Relaxed structures: Ga2AlB3N6

Hydrostatic pressure was applied to Ga2AlB3N6. The atoms and the lattice relaxed at each pressure.

Ga2AlB3N6 (R3), unstable to distortion according to a learned potential, relaxed in rev-vdW-DF2 (VASP):
{"group": "R3", "cell": {"a": 4.924, "c": 19.567}, "sites": [["Al", "3a", 0, 0, 0.4222], ["B", "3a", 0, 0, 0.0846], ["B", "3a", 0, 0, 0.5827], ["B", "3a", 0, 0, 0.7512], ["Ga", "3a", 0, 0, 0.2356], ["Ga", "3a", 0, 0, 0.924], ["N", "9b", 0.0473, 0.3797, 0.248], ["N", "9b", 0.049, 0.7153, 0.7519]]}

Ga2AlB3N6 (R3), at 1.5 GPa, relaxed in rev-vdW-DF2 (VASP):
{"group": "R3", "cell": {"a": 4.912, "c": 18.802}, "sites": [["Al", "3a", 0, 0, 0.4237], ["B", "3a", 0, 0, 0.0841], ["B", "3a", 0, 0, 0.583], ["B", "3a", 0, 0, 0.7508], ["Ga", "3a", 0, 0, 0.2332], ["Ga", "3a", 0, 0, 0.9265], ["N", "9b", 0.0471, 0.3794, 0.2479], ["N", "9b", 0.0493, 0.7155, 0.7516]]}

Ga2AlB3N6 (R3), at 3 GPa, relaxed in rev-vdW-DF2 (VASP):
{"group": "R3", "cell": {"a": 4.902, "c": 18.249}, "sites": [["Al", "3a", 0, 0, 0.4266], ["B", "3a", 0, 0, 0.0837], ["B", "3a", 0, 0, 0.583], ["B", "3a", 0, 0, 0.7505], ["Ga", "3a", 0, 0, 0.2317], ["Ga", "3a", 0, 0, 0.9286], ["N", "9b", 0.0468, 0.3796, 0.2472], ["N", "9b", 0.0493, 0.7155, 0.7514]]}

Ga2AlB3N6 (R3), at 6 GPa, relaxed in rev-vdW-DF2 (VASP):
{"group": "R3", "cell": {"a": 4.879, "c": 17.35}, "sites": [["Al", "3a", 0, 0, 0.5635], ["B", "3a", 0, 0, 0.2506], ["B", "3a", 0, 0, 0.4168], ["B", "3a", 0, 0, 0.9175], ["Ga", "3a", 0, 0, 0.0663], ["Ga", "3a", 0, 0, 0.7697], ["N", "9b", 0.0007, 0.619, 0.5827], ["N", "9b", 0.0482, 0.3785, 0.0892]]}
